Trigonal CuTiNS from first principles

This crystal was built from CuHfNS (R-3m) by replacing Hf by Ti.

We optimised the atoms and lattice with plane-wave r2SCAN in VASP, keeping the symmetry. For comparison we relaxed it with PBEsol (VASP) and the machine-learned potential PET-OMat-S.

Computing times, on virtual CPUs of a shared Intel Xeon server
Method | k-points | One run
r2SCAN (VASP) | 11×11×11 | 3.2 min on 12 CPUs
PBEsol (VASP) | 11×11×11 | 3.8 min on 2 CPUs
TASK (VASP) | 11×11×11 | 4.5 min on 8 CPUs
PET-OMat-S | n/a | under 1 s on 1 CPU
One run is the wall time to compute the 8-atom cell from scratch, at fixed geometry with those k-points, plus any analysis of its bands, orbitals and charges, which differs between methods.

The formation energy's elemental references include the S8 molecule. The density of states is a broadened average over interpolated bands, and can be 20% or more from the value at the Fermi level itself.

data_CuTiNS
_symmetry_space_group_name_H-M 'R-3m'
_symmetry_Int_Tables_number 166
_cell_length_a 3.5
_cell_length_b 3.5
_cell_length_c 28.9
_cell_angle_alpha 90
_cell_angle_beta 90
_cell_angle_gamma 120
loop_
_atom_site_label
_atom_site_fract_x
_atom_site_fract_y
_atom_site_fract_z
N1 0 0 0.3048
S1 0 0 0.1048
Cu1 0 0 0.1918
Ti1 0 0 0.3733

Property | Method and value
Formation energy (eV/atom) | r2SCAN gives −1.038, PBEsol gives −0.957, PET-OMat-S gives −0.851
Volume per atom (Å³) | r2SCAN gives 12.77, PBEsol gives 12.48, PET-OMat-S gives 13.00
Bulk modulus (GPa) | PET-OMat-S gives 126
Density of states at E_F (states/eV per atom) | r2SCAN gives 0.14, PBEsol gives 0.18

It has no band gap in r2SCAN, and the states at the Fermi level are mainly Ti d, Cu d and S p.

At 0 K, PET-OMat-S finds it unstable, with imaginary vibration in a supercell of 32 atoms (down to 32i cm⁻¹).